Computed properties of Ti2PtSe6 (C2/m)

The starting structure is a calculated one from the Alexandria database (agm005755323).

Method
Our DFT code relaxed the cell in r2SCAN+D3(BJ), with our DFT code's soft PAW datasets, plane waves to 500 eV, Gaussian smearing of 0.1 eV. A copy was also relaxed with rVV10 (our DFT code) and the hybrid HSE06+D3(BJ) (our DFT code).

Computing times, on virtual CPUs of a shared AMD EPYC server
Method | k-points | One run
r2SCAN+D3(BJ) (our DFT code) | 8×4×8 | 2 min on 1 CPU
r2SCAN+D3(BJ) (VASP) | 8×4×8 | not given
rVV10 (our DFT code) | 8×4×8 | 94 s on 1 CPU
r2SCAN-L (VASP) | 8×4×8 | not given
r2SCAN (our DFT code) | 8×4×8 | 88 s on 1 CPU
HISS (our DFT code) | 8×4×8 | 84 s on 8 CPUs
HSE06+D3(BJ) (our DFT code) | 8×4×8 | 2 min on 8 CPUs
One run is the wall time to compute the 9-atom cell from scratch, at fixed geometry with those k-points, plus any analysis of its bands, orbitals and charges, which differs between methods.

A machine-learned potential finds that this structure, once disturbed, distorts and gains at least 12 meV per atom. HSE06+D3(BJ) (our DFT code): In tests on layered crystals, this functional made a layer's own lattice about 1% too small, and put the layers about 3% too close. HSE06+D3(BJ) tends to make a metal's bands too wide and its moments too large, so a GGA is often nearer to measurement. The density of states is a broadened average over interpolated bands, and can be 20% or more from the value at the Fermi level itself.

Structure
data_Ti2PtSe6
_symmetry_space_group_name_H-M 'C2/m'
_symmetry_Int_Tables_number 12
_cell_length_a 15.839
_cell_length_b 3.607
_cell_length_c 7.403
_cell_angle_alpha 90
_cell_angle_beta 107.26
_cell_angle_gamma 90
loop_
_atom_site_label
_atom_site_fract_x
_atom_site_fract_y
_atom_site_fract_z
Ti1 0.669 0 0.3295
Se1 0.1667 0 0.0835
Se2 0.1639 0 0.5721
Se3 0.5003 0 0.2362
Pt1 0 0 0

Stability
At 0 K, rVV10 finds it unstable, with imaginary vibration at the zone centre (down to 115i cm⁻¹).

Properties
Property | Method and value
Formation energy (eV/atom) | r2SCAN+D3(BJ) gives −0.965, rVV10 gives −0.786, HSE06+D3(BJ) gives −0.951
Volume per atom (Å³) | r2SCAN+D3(BJ) gives 22.44, rVV10 gives 23.24, HSE06+D3(BJ) gives 20.88
Density of states at E_F (states/eV per atom) | r2SCAN+D3(BJ) gives 0.09, rVV10 gives 0.21
Highest phonon at Γ (cm⁻¹) | rVV10 gives 270

It has no band gap in r2SCAN+D3(BJ), and the states at the Fermi level are mainly Ti d and Se p. The tight-binding model GFN1-xTB has no result, as it relaxes the crystal to another structure.